Relaxed structures: BaRhAsO6

In BaRhAsO6, every Rh atom was replaced by Co or Ir. Each began in the structure of BaRhAsO6, and the atoms and the lattice relaxed within its symmetry.

BaRhAsO6 (P312), spin-polarized, relaxed in SOGGA (VASP):
{"group": "P312", "cell": {"a": 5.057, "c": 5.725}, "sites": [["As", "1f", "2/3", "1/3", 0.5], ["Ba", "1a", 0, 0, 0], ["O", "6l", 0.3917, 0.0127, 0.3132], ["Rh", "1d", "1/3", "2/3", 0.5]]}

BaRhAsO6 (P312), spin-polarized, relaxed in r2SCAN+rVV10 (our DFT code):
{"group": "P312", "cell": {"a": 5.055, "c": 5.74}, "sites": [["As", "1f", "2/3", "1/3", 0.5], ["Ba", "1a", 0, 0, 0], ["O", "6l", 0.3968, 0.016, 0.3139], ["Rh", "1d", "1/3", "2/3", 0.5]]}

BaRhAsO6 (P312), spin-polarized, relaxed in LDA (SIESTA):
{"group": "P312", "cell": {"a": 5.05, "c": 5.652}, "sites": [["As", "1f", "2/3", "1/3", 0.5], ["Ba", "1a", 0, 0, 0], ["O", "6l", 0.3924, 0.0099, 0.3088], ["Rh", "1d", "1/3", "2/3", 0.5]]}

BaCoAsO6 (P312), spin-polarized, relaxed in PBEsol (our DFT code):
{"group": "P312", "cell": {"a": 4.896, "c": 5.753}, "sites": [["As", "1f", "2/3", "1/3", 0.5], ["Ba", "1a", 0, 0, 0], ["Co", "1d", "1/3", "2/3", 0.5], ["O", "6l", 0, 0.391, 0.3174]]}

BaCoAsO6 (P312), spin-polarized, relaxed in r2SCAN (our DFT code):
{"group": "P312", "cell": {"a": 4.897, "c": 5.798}, "sites": [["As", "1f", "2/3", "1/3", 0.5], ["Ba", "1a", 0, 0, 0], ["Co", "1d", "1/3", "2/3", 0.5], ["O", "6l", 0.3947, 0.0016, 0.319]]}

BaCoAsO6 (P312), spin-polarized, relaxed in SOGGA (VASP):
{"group": "P312", "cell": {"a": 4.891, "c": 5.743}, "sites": [["As", "1f", "2/3", "1/3", 0.5], ["Ba", "1a", 0, 0, 0], ["Co", "1d", "1/3", "2/3", 0.5], ["O", "6l", 0.0011, 0.3909, 0.3169]]}

BaCoAsO6 (P312), spin-polarized, relaxed in r2SCAN+rVV10 (our DFT code):
{"group": "P312", "cell": {"a": 4.883, "c": 5.763}, "sites": [["As", "1f", "2/3", "1/3", 0.5], ["Ba", "1a", 0, 0, 0], ["Co", "1d", "1/3", "2/3", 0.5], ["O", "6l", 0.3945, 0.0015, 0.3179]]}

BaCoAsO6 (P312), spin-polarized, relaxed in HISS (our DFT code):
{"group": "P312", "cell": {"a": 4.861, "c": 5.758}, "sites": [["As", "1f", "2/3", "1/3", 0.5], ["Ba", "1a", 0, 0, 0], ["Co", "1d", "1/3", "2/3", 0.5], ["O", "6l", 0.3966, 0.0016, 0.3216]]}

BaIrAsO6 (P312), spin-polarized, relaxed in PBEsol (our DFT code):
{"group": "P312", "cell": {"a": 5.1, "c": 5.725}, "sites": [["As", "1f", "2/3", "1/3", 0.5], ["Ba", "1a", 0, 0, 0], ["Ir", "1d", "1/3", "2/3", 0.5], ["O", "6l", 0.391, 0.0132, 0.3138]]}

BaIrAsO6 (P312), spin-polarized, relaxed in r2SCAN (our DFT code):
{"group": "P312", "cell": {"a": 5.1, "c": 5.777}, "sites": [["As", "1f", "2/3", "1/3", 0.5], ["Ba", "1a", 0, 0, 0], ["Ir", "1d", "1/3", "2/3", 0.5], ["O", "6l", 0.395, 0.0161, 0.3158]]}

BaIrAsO6 (P312), spin-polarized, relaxed in LDA (VASP):
{"group": "P312", "cell": {"a": 5.081, "c": 5.651}, "sites": [["As", "1f", "2/3", "1/3", 0.5], ["Ba", "1a", 0, 0, 0], ["Ir", "1d", "1/3", "2/3", 0.5], ["O", "6l", 0.3889, 0.0141, 0.3128]]}

BaIrAsO6 (P312), spin-polarized, relaxed in SOGGA (VASP):
{"group": "P312", "cell": {"a": 5.104, "c": 5.712}, "sites": [["As", "1f", "2/3", "1/3", 0.5], ["Ba", "1a", 0, 0, 0], ["Ir", "1d", "1/3", "2/3", 0.5], ["O", "6l", 0.3908, 0.0136, 0.3128]]}

BaIrAsO6 (P312), spin-polarized, relaxed in r2SCAN+rVV10 (our DFT code):
{"group": "P312", "cell": {"a": 5.088, "c": 5.734}, "sites": [["As", "1f", "2/3", "1/3", 0.5], ["Ba", "1a", 0, 0, 0], ["Ir", "1d", "1/3", "2/3", 0.5], ["O", "6l", 0.395, 0.0162, 0.3144]]}

BaIrAsO6 (P312), spin-polarized, relaxed in HISS (our DFT code):
{"group": "P312", "cell": {"a": 5.051, "c": 5.757}, "sites": [["As", "1f", "2/3", "1/3", 0.5], ["Ba", "1a", 0, 0, 0], ["Ir", "1d", "1/3", "2/3", 0.5], ["O", "6l", 0.3963, 0.0168, 0.3192]]}

BaCoAsO6 (P312), held on the lattice of BaRhAsO6, spin-polarized, relaxed in HSE06 (our DFT code):
{"group": "P312", "cell": {"a": 5.046, "c": 5.769}, "sites": [["As", "1f", "2/3", "1/3", 0.5], ["Ba", "1a", 0, 0, 0], ["Co", "1d", "1/3", "2/3", 0.5], ["O", "6l", 0.4028, 0.0036, 0.3203]]}

BaCoAsO6 (P312), held on the lattice of BaRhAsO6, spin-polarized, relaxed in PBEsol (our DFT code):
{"group": "P312", "cell": {"a": 5.062, "c": 5.734}, "sites": [["As", "1f", "2/3", "1/3", 0.5], ["Ba", "1a", 0, 0, 0], ["Co", "1d", "1/3", "2/3", 0.5], ["O", "6l", 0.3977, 0.0006, 0.3174]]}

BaCoAsO6 (P312), held on the lattice of BaRhAsO6, spin-polarized, relaxed in r2SCAN (our DFT code):
{"group": "P312", "cell": {"a": 5.066, "c": 5.782}, "sites": [["As", "1f", "2/3", "1/3", 0.5], ["Ba", "1a", 0, 0, 0], ["Co", "1d", "1/3", "2/3", 0.5], ["O", "6l", 0.4012, 0.0028, 0.3192]]}

BaCoAsO6 (P312), held on the lattice of BaRhAsO6, spin-polarized, relaxed in SOGGA (VASP):
{"group": "P312", "cell": {"a": 5.057, "c": 5.725}, "sites": [["As", "1f", "2/3", "1/3", 0.5], ["Ba", "1a", 0, 0, 0], ["Co", "1d", "1/3", "2/3", 0.5], ["O", "6l", 0.0002, 0.3969, 0.3171]]}

BaCoAsO6 (P312), held on the lattice of BaRhAsO6, spin-polarized, relaxed in r2SCAN+rVV10 (our DFT code):
{"group": "P312", "cell": {"a": 5.054, "c": 5.741}, "sites": [["As", "1f", "2/3", "1/3", 0.5], ["Ba", "1a", 0, 0, 0], ["Co", "1d", "1/3", "2/3", 0.5], ["O", "6l", 0.4013, 0.0025, 0.3178]]}

BaCoAsO6 (P312), held on the lattice of BaRhAsO6, spin-polarized, relaxed in HISS (our DFT code):
{"group": "P312", "cell": {"a": 5.015, "c": 5.756}, "sites": [["As", "1f", "2/3", "1/3", 0.5], ["Ba", "1a", 0, 0, 0], ["Co", "1d", "1/3", "2/3", 0.5], ["O", "6l", 0.4028, 0.0042, 0.3222]]}
